Magnetic moments of Lu2FeGa8 (P4/mmm)

The starting structure is Materials Project mp-1102237.

Method
VASP relaxed the atoms and the lattice in PBE, with PBE PAW potentials (Fe_pv, Ga_d, Lu_3), a 520 eV cutoff, Gaussian smearing of 0.1 eV and 5×5×3 k-points along the computed cell's own vectors. The spins are collinear and spin–orbit coupling is left out, so no moment has an orbital part. An atom's moment is the part within a sphere round it, so the atoms' moments needn't add up to the cell's. In a test, such moments on V to Ni lay typically 0.2 to 0.4 μB from measured ordered moments. In a test, a search of spin orders like the one below ended with antiparallel spins for three in four known antiferromagnets, and with parallel ones for seven in eight ferromagnets.

Computing times, on virtual CPUs of a shared server
Method | k-points | Work | Runs | Total CPU time
PBE (VASP) | 5×5×3 | 1 cell of 22 atoms, relaxed | 9 | 6.5 h
A total includes any relaxation, mostly from another method's geometry, and further runs for band edges, spin states, other properties or references, whose cells and meshes can differ.

The PBE formation energy is against the pure elements, each relaxed by the same method, and has no fitted corrections. In a test on known compounds, such values lay typically 0.05 eV per atom from measured enthalpies, and over 0.18 in one case of ten. It doesn't show whether the crystal is stable against other compounds.

Structure
The crystal is tetragonal (P4/mmm). Its 22-atom cell in JSON:
{"lattice_angstrom": [[-4.2016, -4.2016, 0.0], [-4.2016, 4.2016, 0.0], [0.0, 0.0, -11.0561]], "species": ["Fe", "Fe", "Ga", "Ga", "Ga", "Ga", "Ga", "Ga", "Ga", "Ga", "Ga", "Ga", "Ga", "Ga", "Ga", "Ga", "Ga", "Ga", "Lu", "Lu", "Lu", "Lu"], "fractional": [[0.0, 0.0, 0.0], [0.5, 0.5, 0.0], [0.75, 0.75, 0.1177], [0.75, 0.25, 0.1177], [0.75, 0.75, 0.8823], [0.75, 0.25, 0.8823], [0.75, 0.75, 0.5], [0.75, 0.25, 0.5], [0.5, 0.0, 0.3061], [0.5, 0.0, 0.6939], [0.25, 0.25, 0.1177], [0.25, 0.75, 0.1177], [0.25, 0.25, 0.8823], [0.25, 0.75, 0.8823], [0.25, 0.25, 0.5], [0.25, 0.75, 0.5], [0.0, 0.5, 0.3061], [0.0, 0.5, 0.6939], [0.0, 0.0, 0.3067], [0.0, 0.0, 0.6933], [0.5, 0.5, 0.3067], [0.5, 0.5, 0.6933]]}

Spin moments in μB, in the same order of atoms:
PBE: 0.94 −0.94 0.00 0.00 0.00 0.00 0.00 0.00 0.00 0.00 0.00 0.00 0.00 0.00 0.00 0.00 0.00 0.00 0.02 0.02 −0.02 −0.02

Results
Net spin moment of the 22-atom cell: PBE gives 0.00 μB
Formation energy: PBE gives −0.411 eV/atom
Volume: PBE gives 17.74 Å³ per atom

In PBE the state given has antiparallel spins that cancel, and no gap or one of under 0.1 eV. Its spins started with sizes of 3 μB on Fe. The cell was doubled to hold this order. The crystal was first relaxed from a start with parallel spins, and two other patterns of signs were then tried at that geometry. The lower lay 8 meV per atom of Fe below the first state, so it was relaxed in its turn and is the one given. The first had no atom with a moment of 0.1 μB or more, with a net moment of 0.00 μB for this cell. So small a difference leaves the true order open. The relaxation kept the symmetry of the atoms and their starting spins. Any distortions of under 0.02 Å were then averaged out.